Relaxed structures: MgIrZn2

Films of MgIrZn2 with (100) faces were cut to different thicknesses. Each has the bulk's composition, and bare surfaces. The in-plane lattice was held at the bulk's, and all atoms relaxed.

MgIrZn2 (I-4m2), relaxed in PBEsol (VASP):
{"group": "I-4m2", "cell": {"a": 3.754, "c": 8.12}, "sites": [["Ir", "2d", 0, 0.5, 0.75], ["Mg", "2a", 0, 0, 0], ["Zn", "2b", 0, 0, 0.5], ["Zn", "2c", 0, 0.5, 0.25]]}

The (100) surface of MgIrZn2 (I-4m2), 3.8 Å film, relaxed in r2SCAN (VASP):
8
Lattice="3.7682 0 0 0 8.1333 0 0 0 14.8769" pbc="T T F"
Zn 0 1.695 5.864
Mg 1.884 4.685 6.359
Zn 1.884 7.746 6.667
Ir 1.884 2.14 7.346
Ir 0 6.207 7.531
Zn 0 3.68 8.21
Mg 0 0.618 8.518
Zn 1.884 5.762 9.013

The (100) surface of MgIrZn2 (I-4m2), 3.8 Å film, relaxed in PBEsol (VASP):
8
Lattice="3.7539 0 0 0 8.1198 0 0 0 14.8769" pbc="T T F"
Zn 0 1.637 5.918
Mg 1.877 4.674 6.315
Zn 1.877 7.769 6.675
Ir 1.877 2.16 7.386
Ir 0 6.22 7.491
Zn 0 3.709 8.202
Mg 0 0.614 8.562
Zn 1.877 5.697 8.958

The (100) surface of MgIrZn2 (I-4m2), 5.6 Å film, relaxed in r2SCAN (VASP):
12
Lattice="3.7682 0 0 0 8.1333 0 0 0 16.7539" pbc="T T F"
Mg 1.884 4.241 6.205
Zn 1.884 7.878 6.26
Zn 0 1.999 6.642
Ir 0 6.154 6.67
Mg 0 0.02 8.377
Ir 1.884 2.14 8.377
Zn 0 4.137 8.377
Zn 1.884 6.024 8.377
Zn 0 1.999 10.112
Ir 0 6.154 10.084
Mg 1.884 4.241 10.549
Zn 1.884 7.878 10.494

The (100) surface of MgIrZn2 (I-4m2), 5.6 Å film, relaxed in PBEsol (VASP):
12
Lattice="3.7539 0 0 0 8.1198 0 0 0 16.7539" pbc="T T F"
Mg 1.877 4.225 6.21
Zn 1.877 7.872 6.26
Zn 0 1.975 6.633
Ir 0 6.147 6.675
Mg 0 0.026 8.377
Ir 1.877 2.162 8.377
Zn 0 4.129 8.377
Zn 1.877 6.021 8.377
Zn 0 1.975 10.121
Ir 0 6.147 10.079
Mg 1.877 4.225 10.543
Zn 1.877 7.872 10.494

The (100) surface of MgIrZn2 (I-4m2), 7.5 Å film, relaxed in r2SCAN (VASP):
16
Lattice="3.7682 0 0 0 8.1333 0 0 0 18.6308" pbc="T T F"
Mg 1.884 4.303 6.24
Zn 1.884 7.947 6.379
Zn 0 1.803 6.554
Ir 0 6.198 6.731
Ir 1.884 2.095 8.218
Zn 0 4.064 8.197
Mg 0 0.004 8.46
Zn 1.884 6.118 8.486
Zn 0 2.052 10.145
Mg 1.884 4.071 10.171
Ir 0 6.162 10.413
Zn 1.884 8.131 10.434
Ir 1.884 2.132 11.9
Zn 1.884 5.869 12.077
Zn 0 3.88 12.252
Mg 0 0.237 12.39

The (100) surface of MgIrZn2 (I-4m2), 7.5 Å film, relaxed in PBEsol (VASP):
16
Lattice="3.7539 0 0 0 8.1198 0 0 0 18.6308" pbc="T T F"
Mg 1.877 4.289 6.228
Zn 1.877 7.938 6.384
Zn 0 1.793 6.549
Ir 0 6.188 6.742
Ir 1.877 2.099 8.222
Zn 0 4.052 8.193
Mg 0 0.01 8.465
Zn 1.877 6.109 8.489
Zn 0 2.05 10.142
Mg 1.877 4.07 10.166
Ir 0 6.159 10.409
Zn 1.877 8.112 10.438
Ir 1.877 2.128 11.889
Zn 1.877 5.853 12.082
Zn 0 3.878 12.246
Mg 0 0.229 12.403
